Relaxed structures: Ta3Sn

The amount of Hf in Ta3Sn was varied, by putting it in place of one Ta atom in cells of 32, 16 and 8 atoms. In each cell the atoms and the lattice relaxed.

Hf substituting for Ta in Ta3Sn (Pm-3n), 4.17% Hf, relaxed in PBEsol (VASP):
{"group": "I-4m2", "cell": {"a": 10.541, "c": 10.548}, "sites": [["Hf", "2d", 0, 0.5, 0.75], ["Sn", "8i", 0, 0.249, 0.8751], ["Sn", "8i", 0, 0.2497, 0.3743], ["Ta", "2a", 0, 0, 0], ["Ta", "2b", 0, 0, 0.5], ["Ta", "2c", 0, 0.5, 0.25], ["Ta", "4e", 0, 0, 0.2498], ["Ta", "4f", 0, 0.5, 0.0039], ["Ta", "16j", 0.1248, 0.2498, 0.1254], ["Ta", "16j", 0.1252, 0.2484, 0.6232]]}

Hf substituting for Ta in Ta3Sn (Pm-3n), 8.33% Hf, relaxed in PBEsol (VASP):
{"group": "I-42m", "cell": {"a": 7.469, "c": 10.569}, "sites": [["Hf", "2a", 0, 0, 0], ["Sn", "8i", 0.2498, 0.2498, 0.1244], ["Ta", "2b", 0, 0, 0.5], ["Ta", "4e", 0, 0, 0.2548], ["Ta", "16j", 0.1237, 0.3738, 0.3736]]}

Hf substituting for Ta in Ta3Sn (Pm-3n), 16.7% Hf, relaxed in PBEsol (VASP):
{"group": "P-4m2", "cell": {"a": 5.305, "c": 5.292}, "sites": [["Hf", "1c", 0.5, 0.5, 0.5], ["Sn", "2g", 0, 0.5, 0.2506], ["Ta", "1b", 0.5, 0.5, 0], ["Ta", "4j", 0, 0.2487, 0.7538]]}
